HfSn2PtSe8 (C2/m)

HfSn2PtSe8 was derived from ZrSn2PtS8 (C2/m; itself made from SnS2 by substitution) by replacing S by Se, then replacing Zr by Hf.

How was it computed?
VASP relaxed the cell in r2SCAN, with PBE PAW potentials (Se, Sn_d, Hf_pv, Pt), a 450 eV cutoff, Gaussian smearing of 0.02 eV. That geometry also served for the hybrid HSE06 (VASP). A copy was also relaxed with PBEsol (VASP).

Computing times, on virtual CPUs of a shared Intel Xeon server
Method | k-points | One run
r2SCAN (VASP) | 4×4×4 | not given
r2SCAN (GPAW) | 4×4×4 | 8.5 min on 8 CPUs
PBEsol (VASP) | 4×4×4 | not given
rSCAN (VASP) | 4×4×4 | not given
HSE06 (VASP) | 2×2×3 | not given
One run is the wall time to compute the 12-atom cell from scratch, at fixed geometry with those k-points, plus any analysis of its bands, orbitals and charges, which differs between methods.

Spin-orbit coupling is left out of the properties listed below, though the crystal holds Pt.

Where are the atoms?
{"space_group": "C2/m (No. 12)", "abc_angstrom": [13.128, 7.73, 7.451], "angles": [90, 124.24, 90], "sites": [["Se", "4i", 0.2448, 0, 0.7332], ["Se", "8j", 0.4994, 0.2606, 0.2355], ["Se", "4i", 0.2322, 0, 0.2341], ["Hf", "2c", 0, 0, 0.5], ["Sn", "4e", 0.25, 0.25, 0], ["Pt", "2a", 0, 0, 0]]}

What does the calculation predict?
Property | Method and value
Band gap (eV) | r2SCAN gives 0.45, HSE06 gives 0.72, PBEsol gives 0.06
Formation energy (eV/atom) | r2SCAN gives −0.668, PBEsol gives −0.555
Volume per atom (Å³) | r2SCAN gives 26.05, PBEsol gives 25.15
Harmonic-mean hole mass (m_e) | r2SCAN gives 0.66

In r2SCAN the gap is nearly direct; the valence edge is mainly Se p; the conduction edge is mainly Pt d and Se p.

What is known of its stability?
At 0 K, the machine-learned potential MACE-MPA-0 finds it unstable, with imaginary vibration at the zone centre (down to 30i cm⁻¹).